Relaxed structures: NbVN2

A uniaxial stress strained NbVN2 along [100]. Positive strain is tensile. Indices refer to the conventional cell of the ordered crystal (Pmm2). On the hexagonal axes of the simpler crystal in which V and Nb aren't told apart, [100] is of the type <11-20>. The atoms and the rest of the lattice relaxed, so that the only stress is the imposed one.

NbVN2 (Pmm2), relaxed in PBEsol (VASP):
{"group": "Pmm2", "cell": {"a": 2.842, "b": 5.491, "c": 9.805}, "sites": [["N", "2g", 0, 0.241, 0.5769], ["N", "2g", 0, 0.2577, 0.0907], ["N", "2h", 0.5, 0.2472, 0.8268], ["N", "2h", 0.5, 0.2556, 0.339], ["Nb", "1a", 0, 0, 0.9141], ["Nb", "1b", 0, 0.5, 0.9195], ["Nb", "1c", 0.5, 0, 0.175], ["Nb", "1d", 0.5, 0.5, 0.6589], ["V", "1a", 0, 0, 0.4199], ["V", "1b", 0, 0.5, 0.4135], ["V", "1c", 0.5, 0, 0.6582], ["V", "1d", 0.5, 0.5, 0.1742]]}

NbVN2 (Pmm2), -0.5% uniaxial strain along [100], relaxed in PBEsol (VASP):
{"group": "Pmm2", "cell": {"a": 2.828, "b": 5.494, "c": 9.821}, "sites": [["N", "2g", 0, 0.2407, 0.5768], ["N", "2g", 0, 0.2579, 0.0907], ["N", "2h", 0.5, 0.2473, 0.8266], ["N", "2h", 0.5, 0.2556, 0.3389], ["Nb", "1a", 0, 0, 0.9143], ["Nb", "1b", 0, 0.5, 0.9196], ["Nb", "1c", 0.5, 0, 0.1751], ["Nb", "1d", 0.5, 0.5, 0.6591], ["V", "1a", 0, 0, 0.4199], ["V", "1b", 0, 0.5, 0.4136], ["V", "1c", 0.5, 0, 0.6583], ["V", "1d", 0.5, 0.5, 0.1742]]}

NbVN2 (Pmm2), -1% uniaxial strain along [100], relaxed in PBEsol (VASP):
{"group": "Pmm2", "cell": {"a": 2.813, "b": 5.497, "c": 9.836}, "sites": [["N", "2g", 0, 0.2405, 0.5767], ["N", "2g", 0, 0.2582, 0.0906], ["N", "2h", 0.5, 0.2473, 0.8265], ["N", "2h", 0.5, 0.2556, 0.3389], ["Nb", "1a", 0, 0, 0.9144], ["Nb", "1b", 0, 0.5, 0.9196], ["Nb", "1c", 0.5, 0, 0.1753], ["Nb", "1d", 0.5, 0.5, 0.6592], ["V", "1a", 0, 0, 0.4199], ["V", "1b", 0, 0.5, 0.4137], ["V", "1c", 0.5, 0, 0.6583], ["V", "1d", 0.5, 0.5, 0.1742]]}

NbVN2 (Pmm2), -1.5% uniaxial strain along [100], relaxed in PBEsol (VASP):
{"group": "Pmm2", "cell": {"a": 2.799, "b": 5.501, "c": 9.851}, "sites": [["N", "2g", 0, 0.2402, 0.5766], ["N", "2g", 0, 0.2584, 0.0905], ["N", "2h", 0.5, 0.2473, 0.8264], ["N", "2h", 0.5, 0.2555, 0.3389], ["Nb", "1a", 0, 0, 0.9145], ["Nb", "1b", 0, 0.5, 0.9197], ["Nb", "1c", 0.5, 0, 0.1754], ["Nb", "1d", 0.5, 0.5, 0.6593], ["V", "1a", 0, 0, 0.42], ["V", "1b", 0, 0.5, 0.4138], ["V", "1c", 0.5, 0, 0.6584], ["V", "1d", 0.5, 0.5, 0.1742]]}

NbVN2 (Pmm2), -1.5% uniaxial strain along [100], other dimensions held, relaxed in PBEsol (VASP):
{"group": "Pmm2", "cell": {"a": 2.799, "b": 5.491, "c": 9.805}, "sites": [["N", "2g", 0, 0.2402, 0.5766], ["N", "2g", 0, 0.2584, 0.0906], ["N", "2h", 0.5, 0.2472, 0.8263], ["N", "2h", 0.5, 0.2556, 0.339], ["Nb", "1a", 0, 0, 0.9145], ["Nb", "1b", 0, 0.5, 0.9196], ["Nb", "1c", 0.5, 0, 0.1753], ["Nb", "1d", 0.5, 0.5, 0.6591], ["V", "1a", 0, 0, 0.4199], ["V", "1b", 0, 0.5, 0.4137], ["V", "1c", 0.5, 0, 0.6583], ["V", "1d", 0.5, 0.5, 0.1743]]}
